Crystal record: Sc2Ta3TiFe6 (I4mm)

This crystal was built from ScTi2Fe3 (P4/mmm) by replacing 75% of the Ti by Ta in an ordered pattern.

How was it computed?
We optimised the atoms and lattice with plane-wave r2SCAN, keeping the symmetry. For comparison we relaxed it with PBEsol and the machine-learned potential PET-OMat-S.

Computing times, on virtual CPUs of a shared AMD EPYC server
Method | k-points | One run
r2SCAN | 8×8×8 | 3 min on 2 CPUs
PBEsol | 8×8×8 | 3.4 min on 1 CPU
r2SCAN+rVV10 | 8×8×8 | 2.6 min on 2 CPUs
PET-OMat-S | n/a | under 1 s on 1 CPU
One run is the wall time to compute the 12-atom cell from scratch, at fixed geometry with those k-points, plus any analysis of its bands, orbitals and charges, which differs between methods.

r2SCAN tends to overstate a metal's moments. The spins were started parallel, and another order may lie lower.

Where are the atoms?
The crystal is tetragonal (I4mm). Its primitive cell in POSCAR format:
Sc2Ta3TiFe6
1.0
-3.0391 3.0391 0
-3.0391 -3.0391 0
3.0391 0 9.2491
Sc Ta Ti Fe
2 3 1 6
Direct
0.9995 0.9995 0.999
0.4983 0.4983 0.9966
0.1681 0.1681 0.3363
0.6673 0.6673 0.3347
0.8333 0.8333 0.6666
0.3335 0.3335 0.667
0.2504 0.7504 0.5009
0.7504 0.2504 0.5009
0.092 0.592 0.184
0.592 0.092 0.184
0.4075 0.9075 0.815
0.9075 0.4075 0.815

What is known of its stability?
At 0 K, r2SCAN finds no imaginary vibration at the zone centre. Its r2SCAN energy of mixing from ScTi2Fe3 and ScTa2Fe3 in the P4/mmm structure is −8 meV/atom.

What does the calculation predict?
Method | Formation energy (eV/atom) | Spin moment per atom (μB) | Volume per atom (Å³) | Bulk modulus (GPa)
r2SCAN | −0.055 | 0.12 | 14.24 | n/a
PBEsol | −0.275 | 0.08 | 13.79 | 190
PET-OMat-S | −0.247 | n/a | 14.34 | 168

It has no band gap in r2SCAN. The hybrid HSE06 in a DFT program has no result, as its electronic state failed the program's own checks.